Relaxed structures: MgCd3S3Te

One point defect at a time was put into MgCd3S3Te: S vacancy (site 4 of 6); Cd vacancy (site 4 of 6); Cd vacancy (site 5 of 6). The perfect cell has 32 atoms. Its lattice was held, and the atoms relaxed.

MgCd3S3Te (Cm), relaxed in r2SCAN+D4:
{"group": "Cm", "cell": {"a": 27.703, "b": 4.233, "c": 7.301, "beta": 94.69}, "sites": [["Cd", "2a", 0.0032, 0.5, 0.493], ["Cd", "2a", 0.1127, 0.5, 0.8911], ["Cd", "2a", 0.1249, 0, 0.3543], ["Cd", "2a", 0.248, 0.5, 0.2251], ["Cd", "2a", 0.3857, 0.5, 0.6251], ["Cd", "2a", 0.4946, 0.5, 0.0065], ["Mg", "2a", 0.2547, 0, 0.7832], ["Mg", "2a", 0.3763, 0, 0.1278], ["S", "2a", 0.0219, 0.5, 0.8447], ["S", "2a", 0.0323, 0, 0.3375], ["S", "2a", 0.1557, 0.5, 0.2111], ["S", "2a", 0.2861, 0, 0.099], ["S", "2a", 0.4027, 0.5, 0.9808], ["S", "2a", 0.4109, 0, 0.4549], ["Te", "2a", 0.1555, 0, 0.7243], ["Te", "2a", 0.2849, 0.5, 0.5915]]}

A neutral S vacancy (site 4 of 6) in MgCd3S3Te (Cm), 32-atom cell, relaxed in r2SCAN:
31
Lattice="-0.6255 4.2496 7.3032 0.6255 4.2496 -7.3032 -13.9041 -2.1248 -0.0403" pbc="T T T"
Cd -9.766 2.549 -5.039
S -12.429 2.191 -4.859
S -2.071 2.141 -3.961
Cd -13.431 0.135 -3.595
Te -5.831 4.15 -3.162
Cd -3.033 4.24 -2.781
Te -9.491 1.918 -2.152
Mg -6.634 6.283 -1.683
Mg -6.774 2.079 -1.643
S -13.208 4.249 -1.159
S -12.927 0.018 -1.035
Cd -10.698 4.081 -0.934
Cd -10.334 -0.124 -0.266
S -2.737 4.203 -0.169
S -2.642 -0.02 -0.148
Cd -0.165 4.218 0.025
Cd -0.088 0.051 0.086
S -6.152 1.941 0.684
S -6.049 6.325 0.655
Mg -3.613 2.058 0.906
Mg -3.523 6.362 0.93
S -9.67 4.387 1.405
Cd -7.613 -0.194 1.517
Cd -7.091 4.15 1.587
S -13.301 2.202 2.465
Cd -10.899 2.793 2.813
S -2.777 2.103 3.294
Cd -14.127 -0.011 3.571
Te -6.329 4.212 4.28
Cd -3.539 4.247 4.553
Te -10.026 2.056 5.282

A neutral S vacancy (site 4 of 6) in MgCd3S3Te (Cm), 32-atom cell, relaxed in PBEsol:
31
Lattice="-0.6153 4.2145 7.245 0.6153 4.2145 -7.245 -13.7987 -2.1072 -0.0504" pbc="T T T"
Cd -9.695 2.514 -5.023
S -12.328 2.18 -4.831
S -2.038 2.129 -3.905
Cd -13.398 4.206 -3.706
Cd -13.311 0.137 -3.571
Te -5.789 4.114 -3.176
Cd -3.018 4.207 -2.759
Te -9.436 1.886 -2.17
Mg -6.569 6.228 -1.667
Mg -6.736 2.08 -1.622
S -13.103 4.217 -1.156
S -12.812 0.022 -1.03
Cd -10.614 4.04 -0.952
Cd -10.252 -0.132 -0.288
S -2.609 -0.016 -0.153
S -2.71 4.17 -0.178
Cd -0.161 4.187 0.024
Cd -0.079 0.056 0.087
S -6.132 1.908 0.704
S -6.016 6.276 0.675
Mg -3.593 2.042 0.907
Mg -3.492 6.312 0.936
S -9.597 4.349 1.368
Cd -7.61 -0.203 1.485
Cd -7.046 4.112 1.571
S -13.202 2.185 2.435
Cd -10.815 2.763 2.768
S -2.746 2.09 3.287
Te -6.273 4.191 4.238
Cd -3.508 4.219 4.521
Te -9.943 2.036 5.223

A neutral S vacancy (site 4 of 6) in MgCd3S3Te (Cm), 32-atom cell, relaxed in r2SCAN+D4:
31
Lattice="-0.6204 4.2333 7.2743 0.6204 4.2333 -7.2743 -13.8516 -2.1167 -0.0454" pbc="T T T"
Cd -9.724 2.547 -5.021
S -12.373 2.18 -4.847
S -2.055 2.133 -3.947
Cd -13.448 4.219 -3.725
Cd -13.368 0.132 -3.585
Te -5.812 4.136 -3.159
Cd -3.022 4.223 -2.772
Te -9.457 1.909 -2.151
Mg -6.607 6.261 -1.675
Mg -6.748 2.073 -1.64
S -13.168 4.23 -1.16
S -12.874 0.017 -1.033
Cd -10.665 4.063 -0.934
Cd -10.296 -0.116 -0.262
S -2.737 4.186 -0.168
S -2.635 -0.019 -0.145
Cd -0.175 4.198 0.026
Cd -0.09 0.05 0.088
S -6.135 1.928 0.682
S -6.027 6.312 0.658
Mg -3.608 2.049 0.903
Mg -3.513 6.34 0.93
S -9.631 4.374 1.393
Cd -7.609 -0.185 1.507
Cd -7.061 4.138 1.573
S -13.244 2.188 2.447
Cd -10.844 2.765 2.788
S -2.763 2.094 3.277
Te -6.299 4.197 4.258
Cd -3.516 4.232 4.535
Te -9.985 2.048 5.26

A neutral Cd vacancy (site 4 of 6) in MgCd3S3Te (Cm), 32-atom cell, relaxed in r2SCAN:
31
Lattice="-0.6255 4.2496 7.3032 0.6255 4.2496 -7.3032 -13.9041 -2.1248 -0.0403" pbc="T T T"
S -12.589 2.184 -4.862
Cd -9.995 2.231 -4.533
S -2.108 2.109 -3.966
Cd -13.521 4.286 -3.644
Te -5.622 4.246 -3.115
Cd -2.842 4.276 -2.75
Te -9.616 3.017 -1.82
Mg -6.829 2.347 -1.584
Mg -6.578 6.261 -1.587
S -13.108 -0.06 -1.21
S -13.06 4.344 -1.166
Cd -10.936 -1.117 -0.642
S -2.593 4.257 -0.168
S -2.755 0.03 -0.109
Cd 0.004 4.349 -0.053
Cd -0.225 8.426 0.039
S -6.055 2.225 0.705
S -5.984 6.307 0.73
Mg -3.533 2.188 0.925
Mg -3.479 6.353 0.936
S -9.669 -0.037 1.257
Cd -7.081 0.002 1.506
S -9.728 4.413 1.632
Cd -7.225 4.271 1.777
Cd -10.671 2.169 2.182
S -13.197 2.102 2.383
S -2.804 2.203 3.327
Cd -14.066 4.243 3.504
Te -6.522 4.329 4.484
Cd -3.664 4.287 4.601
Te -9.941 1.5 5.029

A neutral Cd vacancy (site 4 of 6) in MgCd3S3Te (Cm), 32-atom cell, relaxed in PBEsol:
31
Lattice="-0.6153 4.2145 7.245 0.6153 4.2145 -7.245 -13.7987 -2.1072 -0.0504" pbc="T T T"
S -12.495 2.159 -4.838
Cd -9.918 2.209 -4.515
S -2.087 2.09 -3.914
Cd -13.416 4.24 -3.622
Te -5.588 4.195 -3.105
Cd -2.833 4.238 -2.728
Te -9.602 3.005 -1.816
Mg -6.834 2.331 -1.57
Mg -6.519 6.202 -1.564
S -13.011 -0.058 -1.21
S -12.912 4.3 -1.169
Cd -10.843 -1.087 -0.65
S -2.555 4.222 -0.179
S -2.714 0.025 -0.124
Cd -13.783 2.208 -0.105
Cd -0.201 8.344 0.028
S -6.018 2.205 0.705
S -5.942 6.254 0.754
Mg -3.499 2.166 0.916
Mg -3.44 6.3 0.934
S -9.601 -0.024 1.249
Cd -7.042 0.004 1.483
S -9.663 4.381 1.549
Cd -7.184 4.228 1.761
Cd -10.59 2.167 2.177
S -13.098 2.081 2.356
S -2.772 2.181 3.317
Cd -13.952 4.206 3.47
Te -6.468 4.299 4.439
Cd -3.637 4.249 4.562
Te -9.858 1.506 4.971

A neutral Cd vacancy (site 4 of 6) in MgCd3S3Te (Cm), 32-atom cell, relaxed in r2SCAN+D4:
31
Lattice="-0.6204 4.2333 7.2743 0.6204 4.2333 -7.2743 -13.8516 -2.1167 -0.0454" pbc="T T T"
S -12.542 2.185 -4.846
Cd -9.955 2.224 -4.514
S -2.099 2.1 -3.952
Te -5.601 4.213 -3.107
Cd -2.827 4.26 -2.74
Te -9.596 2.992 -1.805
Mg -6.82 2.332 -1.574
Mg -6.554 6.224 -1.584
S -13.059 -0.053 -1.21
S -12.992 4.344 -1.157
Cd -10.899 -1.136 -0.647
S -2.576 4.244 -0.167
S -2.753 0.032 -0.108
Cd -13.837 2.223 -0.1
Cd -0.232 8.404 0.043
S -6.028 2.219 0.702
S -5.957 6.278 0.726
Mg -3.517 2.185 0.922
Mg -3.463 6.328 0.932
S -9.63 -0.038 1.24
Cd -7.052 0 1.493
S -9.699 4.402 1.603
Cd -7.204 4.255 1.766
Cd -10.626 2.162 2.157
S -13.143 2.098 2.37
S -2.79 2.198 3.315
Cd -14.006 4.232 3.485
Cd -14.088 0.044 3.648
Te -6.507 4.307 4.467
Cd -3.655 4.274 4.581
Te -9.9 1.484 4.998

A neutral Cd vacancy (site 5 of 6) in MgCd3S3Te (Cm), 32-atom cell, relaxed in r2SCAN:
31
Lattice="-0.6255 4.2496 7.3032 0.6255 4.2496 -7.3032 -13.9041 -2.1248 -0.0403" pbc="T T T"
Cd 0.47 4.245 -7.255
S -12.597 2.12 -4.871
Cd -10.027 2.182 -4.804
S -2.164 2.126 -3.976
Te -5.843 4.248 -3.291
Cd -3.079 4.25 -2.772
Te -9.391 2.095 -2.045
Mg -6.644 2.165 -1.51
Mg -6.65 6.33 -1.514
S -13.183 -0.005 -1.189
S -13.146 4.255 -1.178
Cd -10.671 4.252 -0.772
Cd -10.738 -0.002 -0.673
S -2.674 4.252 -0.194
S -2.678 -0.002 -0.146
Cd -0.155 4.255 0.023
S -5.969 2.136 0.76
S -5.978 6.362 0.757
Mg -3.529 2.145 0.919
Mg -3.538 6.355 0.917
S -9.64 0.003 1.538
S -9.683 4.249 1.552
Cd -7.05 4.247 1.58
S -13.238 2.13 2.419
Cd -10.67 2.07 2.495
S -2.777 2.123 3.331
Cd -14.161 4.252 3.546
Cd -14.148 -0.002 3.552
Te -6.376 4.248 4.318
Cd -3.571 4.249 4.569
Te -10.021 2.156 5.251

A neutral Cd vacancy (site 5 of 6) in MgCd3S3Te (Cm), 32-atom cell, relaxed in PBEsol:
31
Lattice="-0.6153 4.2145 7.245 0.6153 4.2145 -7.245 -13.7987 -2.1072 -0.0504" pbc="T T T"
Cd 0.471 4.211 -7.199
S -12.505 2.104 -4.84
Cd -9.959 2.168 -4.786
S -2.155 2.111 -3.914
Te -5.833 4.213 -3.389
Cd -3.111 4.214 -2.749
Te -9.293 2.076 -2.056
Mg -6.552 2.199 -1.49
Mg -6.562 6.225 -1.495
S -13.069 -0.003 -1.188
S -13.034 4.22 -1.176
Cd -10.572 4.216 -0.796
Cd -10.64 0 -0.69
S -2.66 4.216 -0.205
S -2.65 -0.002 -0.147
Cd -0.155 4.22 0.016
S -5.95 2.082 0.805
S -5.961 6.344 0.8
Mg -3.505 2.129 0.93
Mg -3.517 6.3 0.927
S -9.543 0.006 1.507
S -9.607 4.214 1.52
Cd -6.999 4.212 1.56
S -13.144 2.112 2.388
Cd -10.598 2.049 2.453
S -2.759 2.102 3.336
Cd -14.042 -0.003 3.521
Cd -14.054 4.218 3.512
Te -6.342 4.212 4.28
Cd -3.56 4.213 4.541
Te -9.917 2.142 5.181

A neutral Cd vacancy (site 5 of 6) in MgCd3S3Te (Cm), 32-atom cell, relaxed in r2SCAN+D4:
31
Lattice="-0.6204 4.2333 7.2743 0.6204 4.2333 -7.2743 -13.8516 -2.1167 -0.0454" pbc="T T T"
Cd 0.463 4.229 -7.223
S -12.537 2.114 -4.859
Cd -9.974 2.182 -4.793
S -2.152 2.12 -3.961
Te -5.838 4.231 -3.307
Cd -3.083 4.233 -2.764
Te -9.353 2.086 -2.041
Mg -6.616 2.162 -1.502
Mg -6.622 6.3 -1.507
S -13.137 -0.004 -1.189
S -13.105 4.238 -1.179
Cd -10.637 4.235 -0.775
Cd -10.701 -0.001 -0.668
S -2.68 4.235 -0.192
S -2.673 -0.002 -0.142
Cd -0.167 4.238 0.024
S -5.959 2.106 0.77
S -5.968 6.358 0.765
Mg -3.524 2.134 0.919
Mg -3.533 6.333 0.917
S -9.563 0.005 1.52
S -9.642 4.233 1.539
Cd -7.021 4.23 1.567
S -13.179 2.12 2.4
Cd -10.617 2.055 2.476
S -2.766 2.113 3.318
Cd -14.09 -0.003 3.53
Cd -14.096 4.237 3.524
Te -6.352 4.232 4.299
Cd -3.552 4.233 4.552
Te -9.98 2.149 5.225
